Relaxed structures: Ba2ZnH6

Biaxial strain was applied to Ba2ZnH6 in the (0001) plane. Positive strain is tensile. The atoms and the rest of the lattice relaxed, so that the only stress is the imposed one.

Ba2ZnH6 (P-3m1), relaxed in PBEsol+D3(BJ) (VASP):
{"group": "P-3m1", "cell": {"a": 5.37, "c": 4.4}, "sites": [["Ba", "2d", "1/3", "2/3", 0.2653], ["H", "6i", 0.1652, 0.3304, 0.777], ["Zn", "1a", 0, 0, 0]]}

Ba2ZnH6 (P-3m1), relaxed in r2SCAN+D4 (our DFT code):
{"group": "P-3m1", "cell": {"a": 5.495, "c": 4.526}, "sites": [["Ba", "2d", "1/3", "2/3", 0.2629], ["H", "6i", 0.1631, 0.3262, 0.781], ["Zn", "1a", 0, 0, 0]]}

Ba2ZnH6 (P-3m1), -1.2% biaxial strain in the (0001) plane, relaxed in r2SCAN (our DFT code):
{"group": "P-3m1", "cell": {"a": 5.456, "c": 4.588}, "sites": [["Ba", "2d", "1/3", "2/3", 0.2634], ["H", "6i", 0.1636, 0.3271, 0.7827], ["Zn", "1a", 0, 0, 0]]}

Ba2ZnH6 (P-3m1), -1.2% biaxial strain in the (0001) plane, relaxed in PBEsol (our DFT code):
{"group": "P-3m1", "cell": {"a": 5.374, "c": 4.513}, "sites": [["Ba", "2d", "1/3", "2/3", 0.2641], ["H", "6i", 0.1654, 0.3309, 0.781], ["Zn", "1a", 0, 0, 0]]}

Ba2ZnH6 (P-3m1), -1.2% biaxial strain in the (0001) plane, relaxed in r2SCAN+D4 (our DFT code):
{"group": "P-3m1", "cell": {"a": 5.428, "c": 4.553}, "sites": [["Ba", "2d", "1/3", "2/3", 0.2649], ["H", "6i", 0.1638, 0.3276, 0.7818], ["Zn", "1a", 0, 0, 0]]}

Ba2ZnH6 (P-3m1), +1.2% biaxial strain in the (0001) plane, relaxed in r2SCAN (our DFT code):
{"group": "P-3m1", "cell": {"a": 5.588, "c": 4.535}, "sites": [["Ba", "2d", "1/3", "2/3", 0.2596], ["H", "6i", 0.1622, 0.3244, 0.7812], ["Zn", "1a", 0, 0, 0]]}

Ba2ZnH6 (P-3m1), +1.2% biaxial strain in the (0001) plane, relaxed in PBEsol (our DFT code):
{"group": "P-3m1", "cell": {"a": 5.505, "c": 4.457}, "sites": [["Ba", "2d", "1/3", "2/3", 0.26], ["H", "6i", 0.1637, 0.3273, 0.7789], ["Zn", "1a", 0, 0, 0]]}

Ba2ZnH6 (P-3m1), +1.2% biaxial strain in the (0001) plane, relaxed in r2SCAN+D4 (our DFT code):
{"group": "P-3m1", "cell": {"a": 5.56, "c": 4.501}, "sites": [["Ba", "2d", "1/3", "2/3", 0.2611], ["H", "6i", 0.1625, 0.3249, 0.7803], ["Zn", "1a", 0, 0, 0]]}

Ba2ZnH6 (P-3m1), +2.4% biaxial strain in the (0001) plane, relaxed in r2SCAN (our DFT code):
{"group": "P-3m1", "cell": {"a": 5.655, "c": 4.51}, "sites": [["Ba", "2d", "1/3", "2/3", 0.258], ["H", "6i", 0.1616, 0.3232, 0.7807], ["Zn", "1a", 0, 0, 0]]}

Ba2ZnH6 (P-3m1), +2.4% biaxial strain in the (0001) plane, relaxed in PBEsol (our DFT code):
{"group": "P-3m1", "cell": {"a": 5.57, "c": 4.431}, "sites": [["Ba", "2d", "1/3", "2/3", 0.2583], ["H", "6i", 0.1629, 0.3258, 0.7782], ["Zn", "1a", 0, 0, 0]]}

Ba2ZnH6 (P-3m1), +2.4% biaxial strain in the (0001) plane, relaxed in PBEsol+D3(BJ) (VASP):
{"group": "P-3m1", "cell": {"a": 5.499, "c": 4.348}, "sites": [["Ba", "2d", "1/3", "2/3", 0.2612], ["H", "6i", 0.1634, 0.3269, 0.775], ["Zn", "1a", 0, 0, 0]]}

Ba2ZnH6 (P-3m1), +2.4% biaxial strain in the (0001) plane, relaxed in r2SCAN+D4 (our DFT code):
{"group": "P-3m1", "cell": {"a": 5.626, "c": 4.476}, "sites": [["Ba", "2d", "1/3", "2/3", 0.2594], ["H", "6i", 0.1619, 0.3237, 0.7798], ["Zn", "1a", 0, 0, 0]]}

Ba2ZnH6 (P-3m1), +2.4% biaxial strain in the (0001) plane, other dimensions held, relaxed in r2SCAN (our DFT code):
{"group": "P-3m1", "cell": {"a": 5.655, "c": 4.561}, "sites": [["Ba", "2d", "1/3", "2/3", 0.2569], ["H", "6i", 0.1616, 0.3233, 0.7823], ["Zn", "1a", 0, 0, 0]]}

Ba2ZnH6 (P-3m1), +2.4% biaxial strain in the (0001) plane, other dimensions held, relaxed in PBEsol (our DFT code):
{"group": "P-3m1", "cell": {"a": 5.57, "c": 4.484}, "sites": [["Ba", "2d", "1/3", "2/3", 0.2574], ["H", "6i", 0.163, 0.326, 0.78], ["Zn", "1a", 0, 0, 0]]}

Ba2ZnH6 (P-3m1), +2.4% biaxial strain in the (0001) plane, other dimensions held, relaxed in r2SCAN+D4 (our DFT code):
{"group": "P-3m1", "cell": {"a": 5.626, "c": 4.527}, "sites": [["Ba", "2d", "1/3", "2/3", 0.2585], ["H", "6i", 0.1619, 0.3238, 0.7813], ["Zn", "1a", 0, 0, 0]]}
